GeSi5C5Sn (P3)

The starting structure is that of SiC (P6_3mc), with 1/6 of the C replaced by Ge and 1/6 of the Si replaced by Sn in one ordered arrangement.

How was it computed?
Structure relaxed by PBE in the program VASP. Also run on that structure: the hybrid HSE06@PBE (GPAW). Relaxed separately: the machine-learned potential PET-OMat-S.

Computing times, on virtual CPUs of a shared server
Method | k-points | One run
PBE (VASP) | 6×6×6 | not given
HSE06@PBE (GPAW) | 4×4×3 | 3.5 min on 2 CPUs
PET-OMat-S | n/a | under 1 s on 1 CPU
One run is the wall time to compute the 12-atom cell from scratch, at fixed geometry with those k-points, plus any analysis of its bands, orbitals and charges, which differs between methods.

The formation energy's elemental references include diamond-cubic C. In PBE, the valence edge lies off the points of symmetry and was only roughly located, which at times puts the hole mass 10% or more off.

Where are the atoms?
The crystal is trigonal (P3). Its primitive cell in POSCAR format:
GeSi5C5Sn
1.0
5.7092 0 0
-2.8546 4.9443 0
0 0 5.4505
C Si Ge Sn
5 5 1 1
Direct
0.0215 0.7023 0.1357
0 0 0.6301
0.2977 0.3192 0.1357
0.6808 0.9785 0.1357
0.6667 0.3333 0.5772
0.962 0.6759 0.4847
0 0 0.9961
0.3241 0.2861 0.4847
0.3333 0.6667 0.0613
0.7139 0.038 0.4847
0.3333 0.6667 0.6385
0.6667 0.3333 0.9856

Sn has 4 C at 2.22 to 2.23 Å.

What does the calculation predict?
Property | Method and value
Band gap (eV) | PBE gives 1.77, HSE06@PBE gives 2.60
Formation energy (eV/atom) | PBE gives 0.103, PET-OMat-S gives 0.102
Volume per atom (Å³) | PBE gives 12.82, PET-OMat-S gives 12.83
Bulk modulus (GPa) | PET-OMat-S gives 158
Harmonic-mean hole mass (m_e) | PBE gives 0.57

In PBE the gap is indirect.

What is known of its stability?
At 0 K, PET-OMat-S finds no imaginary vibration in a supercell of 24 atoms. In PBE it is unstable against its elements.